Computed properties of TaTiSi (P3m1)

This crystal was derived from TaNbSi (P3m1; itself made from Ta2C by substitution) by replacing Nb by Ti.

The geometry is from PBEsol (420 eV cutoff) under symmetry constraints. Values from the machine-learned potential PET-OMAD-S follow a separate relaxation.

Computing times, on virtual CPUs of a shared Intel Xeon (Granite Rapids) server
Method | k-points | One run
PBEsol | 13×13×7 | 29 s on 1 CPU
r2SCAN | 13×13×7 | 48 s on 1 CPU
PET-OMAD-S | n/a | under 1 s on 1 CPU
One run is the wall time to compute the 3-atom cell from scratch, at fixed geometry with those k-points, plus any analysis of its bands, orbitals and charges, which differs between methods.

The cell's proportions changed by 33% as it relaxed. A machine-learned potential finds that this structure, once disturbed, distorts and gains at least 258 meV per atom. PBEsol: This metal's shear constants change too much with the k-mesh or smearing to give. The plasma energy is the unscreened one, from the bands' slopes on the Fermi surface, which was sampled on a fine grid of its own, and not on the k-mesh. It is not the plasmon's energy, which is shifted by transitions between bands. Among metals that have been measured, Drude fits to optical data mostly come within 10% of such values for simple and noble metals. They are up to about 40% lower for transition metals and their compounds, and lower still for strongly correlated ones. The mean over directions is a root mean square, and can be far from the value in any one direction: here the values in the basal plane and along c differ by a factor of up to 2.6. Spin-orbit coupling can matter with Ta: in tests on metals with 5d elements, it lowered the plasma energy by 5% typically and 17% at most. The product ρλ of resistivity and mean free path follows from the Fermi surface alone, which was sampled on a fine grid of its own, and not on the k-mesh. It assumes one mean free path λ for all electrons, and gives neither ρ nor λ by itself. The smaller it is, the less resistivity a thin film's or wire's surfaces add. As a guide to real films it is rough: among metals that have been measured, fits to resistivity against thickness match it for some, and are larger for most, at times tenfold. The mean over directions is a harmonic one, and can be far from the value in any one direction: here the values in the basal plane and along c differ by a factor of up to 5.0. Spin-orbit coupling can matter with Ta: in tests on W and Pt, it raised ρλ by 10 to 25%.

The crystal is trigonal, P3m1 (No. 156), with a = 2.949 Å, c = 6.453 Å. Its sites are Si 1a (0, 0, 0.999); Ti 1c (2/3, 1/3, 0.678); Ta 1b (1/3, 2/3, 0.323).

Method | Formation energy (eV/atom) | Volume per atom (Å³) | Drude plasma energy (mean over directions), in eV | Resistivity times mean free path, ρλ (mean over directions), in 10⁻¹⁶ Ω m²
PBEsol | −0.118 | 16.20 | 4.18 | 11.0
PET-OMAD-S | −0.158 | 16.25 | n/a | n/a

It has no band gap in PBEsol, and the states at the Fermi level are mainly Ti d and Ta d.

At 0 K, PBEsol finds it unstable against strain.